Relaxed structures: Pt6Ge2Si

A uniaxial stress strained Pt6Ge2Si along [1-100]. Positive strain is tensile. Indices refer to the conventional cell of the ordered crystal (P-62m). The atoms and the rest of the lattice relaxed, so that the only stress is the imposed one.

Pt6Ge2Si (P-62m), -1% uniaxial strain along [1-100], relaxed in LDA (VASP):
{"group": "Cm", "cell": {"a": 6.616, "b": 11.295, "c": 3.539, "beta": 90.02}, "sites": [["Ge", "4b", 0.4985, 0.1662, 0.0005], ["Pt", "2a", 0.2318, 0.5, 0.9997], ["Pt", "2a", 0.3808, 0, 0.5], ["Pt", "4b", 0.1336, 0.1337, 0.9999], ["Pt", "4b", 0.3117, 0.3095, 0.4999], ["Si", "2a", 0.4998, 0.5, 0.4998]]}

Pt6Ge2Si (P-62m), +1% uniaxial strain along [1-100], relaxed in LDA (VASP):
{"group": "Amm2", "cell": {"a": 3.507, "b": 11.524, "c": 6.558}, "sites": [["Ge", "4e", 0.5, 0.167, 0.4986], ["Pt", "2a", 0, 0, 0.622], ["Pt", "2b", 0.5, 0, 0.2689], ["Pt", "4d", 0, 0.189, 0.191], ["Pt", "4e", 0.5, 0.1349, 0.865], ["Si", "2a", 0, 0, 0.9999]]}

Pt6Ge2Si (P-62m), +2% uniaxial strain along [1-100], relaxed in LDA (VASP):
{"group": "Amm2", "cell": {"a": 3.49, "b": 11.638, "c": 6.534}, "sites": [["Ge", "4d", 0, 0.1673, 0.4972], ["Pt", "2a", 0, 0, 0.2692], ["Pt", "2b", 0.5, 0, 0.6237], ["Pt", "4d", 0, 0.1356, 0.8643], ["Pt", "4e", 0.5, 0.1884, 0.1921], ["Si", "2b", 0.5, 0, 0.9998]]}

Pt6Ge2Si (P-62m), +2% uniaxial strain along [1-100], other dimensions held, relaxed in LDA (VASP):
{"group": "Amm2", "cell": {"a": 3.523, "b": 11.638, "c": 6.587}, "sites": [["Ge", "4d", 0, 0.1671, 0.4978], ["Pt", "2a", 0, 0, 0.2704], ["Pt", "2b", 0.5, 0, 0.6255], ["Pt", "4d", 0, 0.1361, 0.8638], ["Pt", "4e", 0.5, 0.1874, 0.1905], ["Si", "2b", 0.5, 0, 0]]}
